Relaxed structures: Ga4AlAs5

A uniaxial stress strained Ga4AlAs5 along [010]. Positive strain is tensile. Indices refer to the conventional cell of the ordered crystal (Cm). On the cubic axes of the simpler crystal in which Al and Ga aren't told apart, [010] is of the type <110>. The atoms and the rest of the lattice relaxed, so that the only stress is the imposed one.

Ga4AlAs5 (Cm), -2% uniaxial strain along [010], relaxed in PBE (GPAW):
{"group": "Cm", "cell": {"a": 13.537, "b": 3.999, "c": 10.007, "beta": 119.18}, "sites": [["Al", "2a", 0.1003, 0.5, 0.4004], ["As", "2a", 0.0004, 0, 0.2507], ["As", "2a", 0.0993, 0.5, 0.6479], ["As", "2a", 0.1997, 0, 0.0493], ["As", "2a", 0.2985, 0.5, 0.449], ["As", "2a", 0.3995, 0, 0.8493], ["Ga", "2a", 0.0006, 0, 0.0012], ["Ga", "2a", 0.2003, 0, 0.8005], ["Ga", "2a", 0.3009, 0.5, 0.201], ["Ga", "2a", 0.4005, 0, 0.6006]]}

Ga4AlAs5 (Cm), -1% uniaxial strain along [010], relaxed in PBE (GPAW):
{"group": "Cm", "cell": {"a": 13.524, "b": 4.04, "c": 9.991, "beta": 119.37}, "sites": [["Al", "2a", 0.1, 0.5, 0.4], ["As", "2a", 0.0008, 0, 0.2512], ["As", "2a", 0.0996, 0.5, 0.6483], ["As", "2a", 0.1999, 0, 0.0497], ["As", "2a", 0.2988, 0.5, 0.4494], ["As", "2a", 0.3998, 0, 0.8498], ["Ga", "2a", 0.0003, 0, 0.0008], ["Ga", "2a", 0.2, 0, 0.8], ["Ga", "2a", 0.3006, 0.5, 0.2006], ["Ga", "2a", 0.4002, 0, 0.6002]]}

Ga4AlAs5 (Cm), +1% uniaxial strain along [010], relaxed in PBE (GPAW):
{"group": "Cm", "cell": {"a": 13.497, "b": 4.121, "c": 9.959, "beta": 119.78}, "sites": [["Al", "2a", 0.0994, 0.5, 0.3992], ["As", "2a", 0.0015, 0, 0.2522], ["As", "2a", 0.1001, 0.5, 0.649], ["As", "2a", 0.2005, 0, 0.0504], ["As", "2a", 0.2992, 0.5, 0.4502], ["As", "2a", 0.4004, 0, 0.8506], ["Ga", "2a", 0.1994, 0, 0.7991], ["Ga", "2a", 0.3001, 0.5, 0.1998], ["Ga", "2a", 0.3996, 0, 0.5994], ["Ga", "2a", 0.4998, 0.5, 0]]}

Ga4AlAs5 (Cm), +2% uniaxial strain along [010], relaxed in PBE (GPAW):
{"group": "Cm", "cell": {"a": 13.484, "b": 4.162, "c": 9.943, "beta": 119.98}, "sites": [["Al", "2a", 0.0991, 0.5, 0.3987], ["As", "2a", 0.0018, 0, 0.2527], ["As", "2a", 0.1003, 0.5, 0.6494], ["As", "2a", 0.2008, 0, 0.0508], ["As", "2a", 0.2995, 0.5, 0.4506], ["As", "2a", 0.4006, 0, 0.851], ["Ga", "2a", 0.1991, 0, 0.7987], ["Ga", "2a", 0.2998, 0.5, 0.1995], ["Ga", "2a", 0.3993, 0, 0.5989], ["Ga", "2a", 0.4996, 0.5, 0.9997]]}

Ga4AlAs5 (Cm), +2% uniaxial strain along [010], other dimensions held, relaxed in PBE (GPAW):
{"group": "Cm", "cell": {"a": 13.505, "b": 4.162, "c": 9.976, "beta": 119.56}, "sites": [["Al", "2a", 0.0991, 0.5, 0.3988], ["As", "2a", 0.0017, 0, 0.2526], ["As", "2a", 0.1003, 0.5, 0.6494], ["As", "2a", 0.2008, 0, 0.0508], ["As", "2a", 0.2995, 0.5, 0.4506], ["As", "2a", 0.4006, 0, 0.8509], ["Ga", "2a", 0.1992, 0, 0.7987], ["Ga", "2a", 0.2998, 0.5, 0.1995], ["Ga", "2a", 0.3994, 0, 0.599], ["Ga", "2a", 0.4996, 0.5, 0.9997]]}
